Computed properties of Hg4SSe3 (P3m1)

This crystal was built from Cd4SSe3 (P3m1; itself made from CdSe by substitution) by replacing Cd by Hg.

We optimised the atoms and lattice with plane-wave r2SCAN in our DFT code, keeping the symmetry. We then ran the hybrid r2SCANh (VASP) on the result. For comparison we relaxed it with PBEsol (our DFT code).

Computing times, on virtual CPUs of a shared Intel Xeon (Granite Rapids) server
Method | k-points | One run
r2SCAN (our DFT code) | 7×7×2 | 1.8 min on 1 CPU
r2SCAN (VASP) | 7×7×2 | not given
PBEsol (our DFT code) | 7×7×2 | 98 s on 1 CPU
SCAN (VASP) | 7×7×2 | not given
r2SCANh (VASP) | 4×4×1 | not given
One run is the wall time to compute the 8-atom cell from scratch, at fixed geometry with those k-points, plus any analysis of its bands, orbitals and charges, which differs between methods.

Spin-orbit coupling is left out of the properties listed below, though the crystal holds Hg. The formation energy's elemental references include the S8 molecule. A review of the runs doubts the band gap from r2SCANh (VASP), as the k-mesh, or the interpolation on it, may be too coarse. A review of the runs doubts the band gap from r2SCANh (VASP), as the run may have ended in a false, metastable or unconverged electronic or spin state.

{"space_group": "P3m1 (No. 156)", "abc_angstrom": [4.325, 4.325, 14.162], "angles": [90, 90, 120], "sites": [["S", "1b", 0.3333, 0.6667, 0.4395], ["Se", "1a", 0, 0, 0.1918], ["Se", "1b", 0.3333, 0.6667, 0.9371], ["Se", "1a", 0, 0, 0.6824], ["Hg", "1b", 0.3333, 0.6667, 0.2578], ["Hg", "1a", 0, 0, 0.4924], ["Hg", "1b", 0.3333, 0.6667, 0.7479], ["Hg", "1a", 0, 0, 0.0028]]}

Property | Method and value
Band gap (eV) | r2SCAN gives 0.00, r2SCANh gives 0.25, PBEsol gives 0.00
Formation energy (eV/atom) | r2SCAN gives −0.239, PBEsol gives −0.197
Volume per atom (Å³) | r2SCAN gives 28.68, PBEsol gives 27.96
Bulk modulus (GPa) | PBEsol gives 53
Shear modulus (GPa) | PBEsol gives 14
Debye temperature from elasticity (K) | PBEsol gives 148

It has no band gap in r2SCAN.

At 0 K, r2SCAN finds no imaginary vibration at the zone centre.